Relaxed structures: Sn5S4Se6

In Sn5S4Se6, every Sn atom was replaced by V, Ge or Zr. Each began in the structure of Sn5S4Se6, and the atoms and the lattice relaxed within its symmetry.

Sn5S4Se6 (P3m1), relaxed in rev-vdW-DF2 (VASP):
{"group": "P3m1", "cell": {"a": 3.794, "c": 30.029}, "sites": [["S", "1b", "1/3", "2/3", 0.2528], ["S", "1b", "1/3", "2/3", 0.4511], ["S", "1b", "1/3", "2/3", 0.6495], ["S", "1c", "2/3", "1/3", 0.9483], ["Se", "1b", "1/3", "2/3", 0.0507], ["Se", "1b", "1/3", "2/3", 0.853], ["Se", "1c", "2/3", "1/3", 0.1504], ["Se", "1c", "2/3", "1/3", 0.3488], ["Se", "1c", "2/3", "1/3", 0.5472], ["Se", "1c", "2/3", "1/3", 0.745], ["Sn", "1a", 0, 0, 0.2041], ["Sn", "1a", 0, 0, 0.4024], ["Sn", "1a", 0, 0, 0.6008], ["Sn", "1a", 0, 0, 0.7989], ["Sn", "1a", 0, 0, 0.9969]]}

V5S4Se6 (P3m1), relaxed in rev-vdW-DF2 (VASP):
{"group": "P3m1", "cell": {"a": 3.258, "c": 30.004}, "sites": [["S", "1b", "1/3", "2/3", 0.2541], ["S", "1b", "1/3", "2/3", 0.4517], ["S", "1b", "1/3", "2/3", 0.6492], ["S", "1c", "2/3", "1/3", 0.9458], ["Se", "1b", "1/3", "2/3", 0.0467], ["Se", "1b", "1/3", "2/3", 0.8507], ["Se", "1c", "2/3", "1/3", 0.1532], ["Se", "1c", "2/3", "1/3", 0.3509], ["Se", "1c", "2/3", "1/3", 0.5484], ["Se", "1c", "2/3", "1/3", 0.7441], ["V", "1a", 0, 0, 0.2077], ["V", "1a", 0, 0, 0.4053], ["V", "1a", 0, 0, 0.6028], ["V", "1a", 0, 0, 0.7974], ["V", "1a", 0, 0, 0.9921]]}

Ge5S4Se6 (P3m1), relaxed in rev-vdW-DF2 (VASP):
{"group": "P3m1", "cell": {"a": 3.545, "c": 29.887}, "sites": [["Ge", "1a", 0, 0, 0.2047], ["Ge", "1a", 0, 0, 0.4023], ["Ge", "1a", 0, 0, 0.6003], ["Ge", "1a", 0, 0, 0.7986], ["Ge", "1a", 0, 0, 0.9972], ["S", "1b", "1/3", "2/3", 0.251], ["S", "1b", "1/3", "2/3", 0.4487], ["S", "1b", "1/3", "2/3", 0.6468], ["S", "1c", "2/3", "1/3", 0.9508], ["Se", "1b", "1/3", "2/3", 0.0485], ["Se", "1b", "1/3", "2/3", 0.8506], ["Se", "1c", "2/3", "1/3", 0.1534], ["Se", "1c", "2/3", "1/3", 0.3511], ["Se", "1c", "2/3", "1/3", 0.5492], ["Se", "1c", "2/3", "1/3", 0.7467]]}

Zr5S4Se6 (P3m1), relaxed in rev-vdW-DF2 (VASP):
{"group": "P3m1", "cell": {"a": 3.721, "c": 30.079}, "sites": [["S", "1b", "1/3", "2/3", 0.2508], ["S", "1b", "1/3", "2/3", 0.4495], ["S", "1b", "1/3", "2/3", 0.6483], ["S", "1c", "2/3", "1/3", 0.9504], ["Se", "1b", "1/3", "2/3", 0.0516], ["Se", "1b", "1/3", "2/3", 0.853], ["Se", "1c", "2/3", "1/3", 0.1497], ["Se", "1c", "2/3", "1/3", 0.3484], ["Se", "1c", "2/3", "1/3", 0.5472], ["Se", "1c", "2/3", "1/3", 0.7457], ["Zr", "1a", 0, 0, 0.2043], ["Zr", "1a", 0, 0, 0.403], ["Zr", "1a", 0, 0, 0.6017], ["Zr", "1a", 0, 0, 0.7994], ["Zr", "1a", 0, 0, 0.997]]}

V5S4Se6 (P3m1), held on the lattice of Sn5S4Se6, spin-polarized, relaxed in r2SCAN+D3(BJ) (VASP):
{"group": "P3m1", "cell": {"a": 3.76, "c": 30.539}, "sites": [["S", "1b", "1/3", "2/3", 0.1911], ["S", "1b", "1/3", "2/3", 0.4861], ["S", "1b", "1/3", "2/3", 0.6614], ["S", "1c", "2/3", "1/3", 0.9399], ["Se", "1b", "1/3", "2/3", 0.0224], ["Se", "1b", "1/3", "2/3", 0.8456], ["Se", "1c", "2/3", "1/3", 0.1082], ["Se", "1c", "2/3", "1/3", 0.4024], ["Se", "1c", "2/3", "1/3", 0.5784], ["Se", "1c", "2/3", "1/3", 0.7556], ["V", "1a", 0, 0, 0.1571], ["V", "1a", 0, 0, 0.4507], ["V", "1a", 0, 0, 0.6261], ["V", "1a", 0, 0, 0.8008], ["V", "1a", 0, 0, 0.9742]]}

V5S4Se6 (P3m1), held on the lattice of Sn5S4Se6, spin-polarized, relaxed in rev-vdW-DF2 (VASP):
{"group": "P3m1", "cell": {"a": 3.795, "c": 30.009}, "sites": [["S", "1b", "1/3", "2/3", 0.1913], ["S", "1b", "1/3", "2/3", 0.4861], ["S", "1b", "1/3", "2/3", 0.6611], ["S", "1c", "2/3", "1/3", 0.9401], ["Se", "1b", "1/3", "2/3", 0.0228], ["Se", "1b", "1/3", "2/3", 0.8454], ["Se", "1c", "2/3", "1/3", 0.109], ["Se", "1c", "2/3", "1/3", 0.4025], ["Se", "1c", "2/3", "1/3", 0.578], ["Se", "1c", "2/3", "1/3", 0.7544], ["V", "1a", 0, 0, 0.1587], ["V", "1a", 0, 0, 0.4506], ["V", "1a", 0, 0, 0.6259], ["V", "1a", 0, 0, 0.8001], ["V", "1a", 0, 0, 0.974]]}
